YZr2Co2 (I4/mmm)

This crystal was built from YTi2Co2 (I4/mmm) by replacing Ti by Zr.

Method
VASP relaxed the cell in PBEsol, with PBE PAW potentials (Co, Y_sv, Zr_sv), a 500 eV cutoff, Gaussian smearing of 0.1 eV. That geometry also served for r2SCAN (VASP). A copy was also relaxed with the machine-learned potential MACE-MPA-0.

Computing times, on virtual CPUs of a shared AMD EPYC server
Method | k-points | One run
PBEsol (VASP) | 10×10×10 | not given
r2SCAN (VASP) | 10×10×10 | not given
MACE-MPA-0 | n/a | under 1 s on 1 CPU
PBEsol+DMFT (w2dynamics) | 10×10×10 | 6.3 min on 8 CPUs
One run is the wall time to compute the 5-atom cell from scratch, at fixed geometry with those k-points, plus any analysis of its bands, orbitals and charges, which differs between methods. DMFT's k-points and times are for primitive cells, which can have fewer atoms, and one run covers its bands and all the iterations of its loop.

A machine-learned potential finds that this structure, once disturbed, distorts and gains at least 12 meV per atom. The properties listed below are for a state with no moment on Co. The density of states is a broadened average over interpolated bands, and can be 20% or more from the value at the Fermi level itself.

Structure
The crystal is tetragonal (I4/mmm). Its primitive cell in POSCAR format:
YZr2Co2
1.0
0 -4.3584 0
-4.3584 0 0
2.1792 -2.1792 -4.9792
Zr Co Y
2 2 1
Direct
0.75 0.75 0.5
0.25 0.25 0.5
0.3886 0.6114 0.2229
0.6114 0.3886 0.7771
0 0 0

Properties
Property | Method and value
Formation energy (eV/atom) | PBEsol gives −0.223, MACE-MPA-0 gives −0.222
Volume per atom (Å³) | PBEsol gives 18.92, MACE-MPA-0 gives 19.71
Bulk modulus (GPa) | MACE-MPA-0 gives 105
Density of states at E_F (states/eV per atom) | PBEsol gives 0.71, r2SCAN gives 0.62

It has no band gap in PBEsol, and the states at the Fermi level are mainly Co d and Zr d. Dynamical mean-field theory (PBEsol+DMFT in w2dynamics; U = 7.3 eV and J = 0.88 eV on Co d) describes the paramagnet at 600 K. Such results depend on U and J. The paramagnet is a Fermi liquid. It has a mass enhancement of 1.1 and no large unscreened d moment.

Stability
At 0 K, MACE-MPA-0 finds it unstable, with imaginary vibration in a supercell of 40 atoms (down to 25i cm⁻¹).